Relaxed structures: Sr2SnRuO6

In Sr2SnRuO6, every Ru atom was replaced by Ge, Hf or Pb. Each began in the structure of Sr2SnRuO6, and the atoms and the lattice relaxed within its symmetry.

Sr2SnRuO6 (C2/m), spin-polarized, relaxed in optB88-vdW (SIESTA):
{"group": "C2/m", "cell": {"a": 9.852, "b": 5.669, "c": 5.806, "beta": 125.29}, "sites": [["O", "4i", 0.2446, 0.5, 0.8273], ["O", "8j", 0.047, 0.2542, 0.3041], ["Ru", "2d", 0, 0.5, 0.5], ["Sn", "2a", 0, 0, 0], ["Sr", "4i", 0.2474, 0, 0.7393]]}

Sr2SnGeO6 (C2/m), relaxed in PBEsol (VASP):
{"group": "C2/m", "cell": {"a": 9.603, "b": 5.546, "c": 5.601, "beta": 125.48}, "sites": [["Ge", "2d", 0, 0.5, 0.5], ["O", "4i", 0.2402, 0.5, 0.7974], ["O", "8j", 0.0307, 0.2585, 0.2909], ["Sn", "2a", 0, 0, 0], ["Sr", "4i", 0.2491, 0, 0.7456]]}

Sr2SnGeO6 (C2/m), relaxed in optB88-vdW (SIESTA):
{"group": "C2/m", "cell": {"a": 9.749, "b": 5.621, "c": 5.71, "beta": 125.53}, "sites": [["Ge", "2d", 0, 0.5, 0.5], ["O", "4i", 0.24, 0.5, 0.8066], ["O", "8j", 0.0367, 0.2582, 0.2972], ["Sn", "2a", 0, 0, 0], ["Sr", "4i", 0.2486, 0, 0.7441]]}

Sr2HfSnO6 (C2/m), relaxed in r2SCAN (VASP):
{"group": "C2/m", "cell": {"a": 9.944, "b": 5.752, "c": 5.779, "beta": 125.49}, "sites": [["Hf", "2d", 0, 0.5, 0.5], ["O", "4i", 0.2498, 0, 0.3188], ["O", "8j", 0.0371, 0.25, 0.7874], ["Sn", "2a", 0, 0, 0], ["Sr", "4i", 0.2496, 0.5, 0.2429]]}

Sr2HfSnO6 (C2/m), relaxed in optB88-vdW (SIESTA):
{"group": "C2/m", "cell": {"a": 10.042, "b": 5.798, "c": 5.845, "beta": 125.56}, "sites": [["Hf", "2d", 0, 0.5, 0.5], ["O", "4i", 0.2486, 0.5, 0.67], ["O", "8j", 0.0434, 0.2513, 0.792], ["Sn", "2a", 0, 0, 0], ["Sr", "4i", 0.2498, 0.5, 0.2407]]}

Sr2SnPbO6 (C2/m), relaxed in r2SCAN (VASP):
{"group": "C2/m", "cell": {"a": 10.081, "b": 5.829, "c": 5.891, "beta": 125.38}, "sites": [["O", "4i", 0.2433, 0, 0.3327], ["O", "8j", 0.0511, 0.2452, 0.8083], ["Pb", "2d", 0, 0.5, 0.5], ["Sn", "2a", 0, 0, 0], ["Sr", "4i", 0.2488, 0.5, 0.2365]]}

Sr2SnPbO6 (C2/m), relaxed in PBEsol (VASP):
{"group": "C2/m", "cell": {"a": 10.069, "b": 5.817, "c": 5.882, "beta": 125.3}, "sites": [["O", "4i", 0.2432, 0, 0.3374], ["O", "8j", 0.0549, 0.2454, 0.812], ["Pb", "2d", 0, 0.5, 0.5], ["Sn", "2a", 0, 0, 0], ["Sr", "4i", 0.2487, 0.5, 0.2343]]}

Sr2SnPbO6 (C2/m), relaxed in optB88-vdW (SIESTA):
{"group": "C2/m", "cell": {"a": 10.244, "b": 5.893, "c": 5.992, "beta": 125.13}, "sites": [["O", "4i", 0.2422, 0, 0.3434], ["O", "8j", 0.061, 0.2453, 0.8189], ["Pb", "2d", 0, 0.5, 0.5], ["Sn", "2a", 0, 0, 0], ["Sr", "4i", 0.2482, 0.5, 0.2321]]}

Sr2SnGeO6 (C2/m), held on the lattice of Sr2SnRuO6, relaxed in r2SCAN (VASP):
{"group": "C2/m", "cell": {"a": 9.791, "b": 5.619, "c": 5.711, "beta": 125.3}, "sites": [["Ge", "2d", 0, 0.5, 0.5], ["O", "4i", 0.2407, 0.5, 0.7889], ["O", "8j", 0.0256, 0.2583, 0.286], ["Sn", "2a", 0, 0, 0], ["Sr", "4i", 0.2484, 0, 0.7459]]}

Sr2SnGeO6 (C2/m), held on the lattice of Sr2SnRuO6, relaxed in PBEsol (VASP):
{"group": "C2/m", "cell": {"a": 9.723, "b": 5.604, "c": 5.708, "beta": 125.37}, "sites": [["Ge", "2d", 0, 0.5, 0.5], ["O", "4i", 0.2403, 0.5, 0.7986], ["O", "8j", 0.0317, 0.258, 0.2923], ["Sn", "2a", 0, 0, 0], ["Sr", "4i", 0.248, 0, 0.7439]]}

Sr2SnGeO6 (C2/m), held on the lattice of Sr2SnRuO6, relaxed in optB88-vdW (SIESTA):
{"group": "C2/m", "cell": {"a": 9.849, "b": 5.67, "c": 5.806, "beta": 125.28}, "sites": [["Ge", "2d", 0, 0.5, 0.5], ["O", "4i", 0.2402, 0.5, 0.8088], ["O", "8j", 0.0382, 0.2575, 0.2994], ["Sn", "2a", 0, 0, 0], ["Sr", "4i", 0.2473, 0, 0.7418]]}
